Relaxed structures: MoSSe

The amount of P in MoSSe was varied, by putting it in place of one S atom in cells of 24 and 12 atoms. In each cell the atoms and the lattice relaxed.

MoSSe (P-6m2), relaxed in r2SCAN+D3(BJ)-ATM+SOC:
{"group": "P-6m2", "cell": {"a": 3.237, "c": 12.823}, "sites": [["Mo", "1d", "1/3", "2/3", 0.5], ["Mo", "1e", "2/3", "1/3", 0], ["S", "2i", "2/3", "1/3", 0.3804], ["Se", "2h", "1/3", "2/3", 0.131]]}

P substituting for S in MoSSe (P-6m2), 12.5% P, relaxed in r2SCAN+D3(BJ) (doubtful: the k-mesh, or the interpolation on it, may be too coarse):
{"group": "P3m1", "cell": {"a": 6.494, "c": 12.446}, "sites": [["Mo", "1a", 0, 0, 0.002], ["Mo", "1b", "1/3", "2/3", 0.4967], ["Mo", "3d", 0.3331, 0.1666, 0.4979], ["Mo", "3d", 0.5001, 0.0003, 0.0026], ["P", "1a", 0, 0, 0.3748], ["S", "1a", 0, 0, 0.6202], ["S", "3d", 0.0034, 0.5017, 0.62], ["S", "3d", 0.5005, 0.0009, 0.3757], ["Se", "1b", "1/3", "2/3", 0.1364], ["Se", "1b", "1/3", "2/3", 0.8682], ["Se", "3d", 0.3318, 0.1659, 0.1366], ["Se", "3d", 0.3337, 0.1669, 0.8678]]}

P substituting for S in MoSSe (P-6m2), 12.5% P, relaxed in rVV10 (doubtful: the k-mesh, or the interpolation on it, may be too coarse):
{"group": "P3m1", "cell": {"a": 6.595, "c": 12.599}, "sites": [["Mo", "1a", 0, 0, 0.0015], ["Mo", "1b", "1/3", "2/3", 0.4971], ["Mo", "3d", 0.333, 0.1665, 0.4984], ["Mo", "3d", 0.5001, 0.0002, 0.0022], ["P", "1a", 0, 0, 0.375], ["S", "1a", 0, 0, 0.621], ["S", "3d", 0.0035, 0.5017, 0.6208], ["S", "3d", 0.5004, 0.0009, 0.376], ["Se", "1b", "1/3", "2/3", 0.1369], ["Se", "1b", "1/3", "2/3", 0.8666], ["Se", "3d", 0.3319, 0.1659, 0.1371], ["Se", "3d", 0.3337, 0.1669, 0.8662]]}

P substituting for S in MoSSe (P-6m2), 12.5% P, relaxed in r2SCAN+D3(BJ)-ATM+SOC (doubtful: the k-mesh, or the interpolation on it, may be too coarse):
{"group": "P3m1", "cell": {"a": 6.504, "c": 12.57}, "sites": [["Mo", "1a", 0, 0, 0.0023], ["Mo", "1b", "1/3", "2/3", 0.4963], ["Mo", "3d", 0.333, 0.1665, 0.4976], ["Mo", "3d", 0.5001, 0.0002, 0.0029], ["P", "1a", 0, 0, 0.3758], ["S", "1a", 0, 0, 0.6188], ["S", "3d", 0.0035, 0.5017, 0.6185], ["S", "3d", 0.5004, 0.0009, 0.3766], ["Se", "1b", "1/3", "2/3", 0.1355], ["Se", "1b", "1/3", "2/3", 0.8696], ["Se", "3d", 0.332, 0.166, 0.1357], ["Se", "3d", 0.3337, 0.1668, 0.8693]]}

P substituting for S in MoSSe (P-6m2), 25% P, relaxed in r2SCAN+D3(BJ) (doubtful: the k-mesh, or the interpolation on it, may be too coarse):
12
Lattice="3.2482 0 0 -1.6241 2.813 0 0 0 24.8977" pbc="T T T"
Mo 1.624 0.938 0.109
Se 0 1.875 1.784
P 1.624 0.938 4.679
Mo 0 1.875 6.199
S 1.624 0.938 7.728
Se 0 1.875 10.683
Mo 1.624 0.938 12.352
Se 0 1.875 14.027
S 1.624 0.938 17.152
Mo 0 1.875 18.681
S 1.624 0.938 20.211
Se 0 1.875 23.332

P substituting for S in MoSSe (P-6m2), 25% P, relaxed in rVV10 (doubtful: the k-mesh, or the interpolation on it, may be too coarse):
12
Lattice="3.2997 0 0 -1.6499 2.8576 0 0 0 25.173" pbc="T T T"
Mo 1.65 0.953 0.081
Se 0 1.905 1.788
P 1.65 0.953 4.741
Mo 0 1.905 6.28
S 1.65 0.953 7.831
Se 0 1.905 10.808
Mo 1.65 0.953 12.509
Se 0 1.905 14.217
S 1.65 0.953 17.333
Mo 0 1.905 18.884
S 1.65 0.953 20.435
Se 0 1.905 23.547

P substituting for S in MoSSe (P-6m2), 25% P, relaxed in r2SCAN+D3(BJ)-ATM+SOC (doubtful: the k-mesh, or the interpolation on it, may be too coarse):
12
Lattice="3.2541 0 0 -1.6271 2.8182 0 0 0 25.1194" pbc="T T T"
Mo 1.627 0.939 0.124
Se 0 1.879 1.798
P 1.627 0.939 4.732
Mo 0 1.879 6.25
S 1.627 0.939 7.779
Se 0 1.879 10.783
Mo 1.627 0.939 12.451
Se 0 1.879 14.126
S 1.627 0.939 17.319
Mo 0 1.879 18.849
S 1.627 0.939 20.378
Se 0 1.879 23.569
